Crystal record: NaLiTaNbSe6 (R3)

This crystal was derived from LiNbO3 (R3c) by replacing 50% of the Nb by Ta in an ordered pattern, then replacing 50% of the Li by Na in an ordered pattern, then replacing O by Se.

Method
The geometry is from PBE (Quantum ESPRESSO, 80 Ry cutoff) under symmetry constraints. Single-point runs followed with the hybrid PBE0@PBE (GPAW). Values from the machine-learned potential MACE-MPA-0+D3(BJ) follow a separate relaxation.

Computing times, on virtual CPUs of a shared server
Method | k-points | One run
PBE (Quantum ESPRESSO) | 5×5×5 | not given
SCAN (GPAW) | 5×5×5 | 5.2 min on 8 CPUs
PBE0@PBE (GPAW) | 3×3×3 | 2.5 min on 4 CPUs
MACE-MPA-0+D3(BJ) | n/a | under 1 s on 1 CPU
One run is the wall time to compute the 10-atom cell from scratch, at fixed geometry with those k-points, plus any analysis of its bands, orbitals and charges, which differs between methods.

A machine-learned potential finds that this structure, once disturbed, distorts and gains at least 11 meV per atom. The PBE0@PBE k-mesh misses a band edge, which was reached by a step of 0.14 eV along the PBE bands. In PBE, the conduction edge lies off the points of symmetry and was only roughly located, which at times puts the electron mass 10% or more off.

Structure
data_NaLiTaNbSe6
_symmetry_space_group_name_H-M 'R3'
_symmetry_Int_Tables_number 146
_cell_length_a 6.84
_cell_length_b 6.84
_cell_length_c 17.597
_cell_angle_alpha 90
_cell_angle_beta 90
_cell_angle_gamma 120
loop_
_atom_site_label
_atom_site_fract_x
_atom_site_fract_y
_atom_site_fract_z
Na1 0 0 0.2796
Li1 0 0 0.7869
Se1 0.0295 0.3296 0.065
Se2 0.6083 0.0058 0.2302
Ta1 0 0 0.9968
Nb1 0 0 0.4948

Properties
Method | Band gap (eV) | Formation energy (eV/atom) | Volume per atom (Å³) | Harmonic-mean electron mass (m_e)
PBE | 0.57 | −0.736 | 23.76 | 0.406
PBE0@PBE | 1.93 | n/a | n/a | n/a
MACE-MPA-0+D3(BJ) | n/a | −0.731 | 22.55 | n/a

In PBE the gap is indirect; the valence edge is mainly Se p; the conduction edge is mainly Nb d and Ta d.

Stability
At 0 K, MACE-MPA-0+D3(BJ) finds almost no stiffness against one strain.